Relaxed structures: CaZn2P2

One point defect at a time was put into strained CaZn2P2: P vacancy; Ca vacancy; Zn vacancy. The perfect cell has 30 atoms. Its lattice was held, and the atoms relaxed.

CaZn2P2 (P-1), under +1.5% of biaxial strain in the (10-10) plane, relaxed in PBEsol (VASP):
{"group": "P-1", "cell": {"a": 3.98, "b": 3.98, "c": 6.836, "alpha": 89.84, "beta": 89.84, "gamma": 61.1}, "sites": [["Ca", "1a", 0, 0, 0], ["P", "2i", 0.3339, 0.3333, 0.2631], ["Zn", "2i", 0.3311, 0.332, 0.6325]]}

A neutral P vacancy in CaZn2P2 (P-1), under +1.5% of biaxial strain in the (10-10) plane, 30-atom cell, relaxed in PBEsol (VASP):
29
Lattice="-4.0456 -6.8356 -0.0111 4.0456 -0.0112 -6.8549 6.0684 -6.8301 3.4164" pbc="T T T"
Ca 0.022 -6.824 -6.845
P 1.992 -8.651 -5.703
Zn 2.079 -4.283 -5.655
Zn 4.031 -9.352 -4.608
P 0.03 -5.004 -4.57
Zn 4.045 -2.815 -4.599
Ca 1.961 -6.873 -3.416
Ca 6.125 -6.856 -3.415
Zn 4.013 -4.374 -2.419
Zn 4.057 -11.15 -2.295
P -0.011 -8.671 -2.346
P 4.047 -8.609 -2.312
P 8.137 -8.63 -2.27
Zn 0.006 -4.304 -2.267
Zn 2.007 -9.344 -1.177
Zn 6.073 -9.32 -1.169
P 6.054 -5.004 -1.176
P -1.999 -4.998 -1.098
P 2.027 -5.021 -1.148
Zn 2.04 -2.519 -1.143
Ca 0.016 -6.862 -0.065
Ca 4.053 -13.646 -0.011
Ca 4.042 -6.811 -0.024
Zn 2.02 -11.142 1.14
P 2.015 -8.615 1.131
P 6.075 -8.608 1.135
Zn 1.932 -4.336 1.175
Zn 4.049 -9.317 2.27
P 4.023 -5.016 2.275

A neutral Ca vacancy in CaZn2P2 (P-1), under +1.5% of biaxial strain in the (10-10) plane, 30-atom cell, relaxed in PBEsol (VASP):
{"group": "P-1", "cell": {"a": 7.943, "b": 7.96, "c": 9.754, "alpha": 90.89, "beta": 106.57, "gamma": 104.86}, "sites": [["Ca", "1c", 0, 0.5, 0], ["Ca", "2i", 0.3313, 0.33, 0.3313], ["Ca", "2i", 0.332, 0.8349, 0.3306], ["P", "2i", 0.0453, 0.5109, 0.3103], ["P", "2i", 0.0468, 0.0112, 0.3088], ["P", "2i", 0.2835, 0.3213, 0.0237], ["P", "2i", 0.2912, 0.8202, 0.0234], ["P", "2i", 0.3783, 0.8456, 0.6446], ["P", "2i", 0.3788, 0.3449, 0.6445], ["Zn", "2i", 0.1313, 0.7894, 0.7734], ["Zn", "2i", 0.1321, 0.2808, 0.7715], ["Zn", "2i", 0.1916, 0.047, 0.5647], ["Zn", "2i", 0.199, 0.5489, 0.5678], ["Zn", "2i", 0.4626, 0.1184, 0.0973], ["Zn", "2i", 0.4717, 0.617, 0.096]]}

A neutral Zn vacancy in CaZn2P2 (P-1), under +1.5% of biaxial strain in the (10-10) plane, 30-atom cell, relaxed in PBEsol (VASP):
29
Lattice="-4.0456 -6.8356 -0.0111 4.0456 -0.0112 -6.8549 6.0684 -6.8301 3.4164" pbc="T T T"
Ca 0.012 -6.83 -6.849
P 2.004 -8.672 -5.722
Zn 4.041 -9.339 -4.599
P -0.009 -5.016 -4.595
P 4.068 -5.047 -4.59
Zn 3.944 -2.625 -4.643
Ca 2.02 -6.794 -3.492
Ca 6.083 -6.815 -3.433
Zn 4.054 -11.17 -2.262
P -0.003 -8.639 -2.327
P 4.054 -8.643 -2.294
P 8.088 -8.557 -2.294
Zn -0.044 -4.354 -2.297
Zn 4.056 -4.33 -2.315
Zn 6.158 -9.426 -1.209
Zn 2.01 -9.325 -1.176
P 2.022 -5.022 -1.161
Zn 2.016 -2.511 -1.168
P -2.023 -5.018 -1.107
P 6.053 -5.007 -1.141
Ca 4.036 -13.639 -0.024
Ca -0.023 -6.816 0
Ca 4.047 -6.849 -0.007
P 6.053 -8.651 1.125
P 2.035 -8.639 1.138
Zn 2.073 -11.159 1.153
Zn 2.027 -4.341 1.171
P 4.074 -5.007 2.277
Zn 4.055 -9.426 2.368
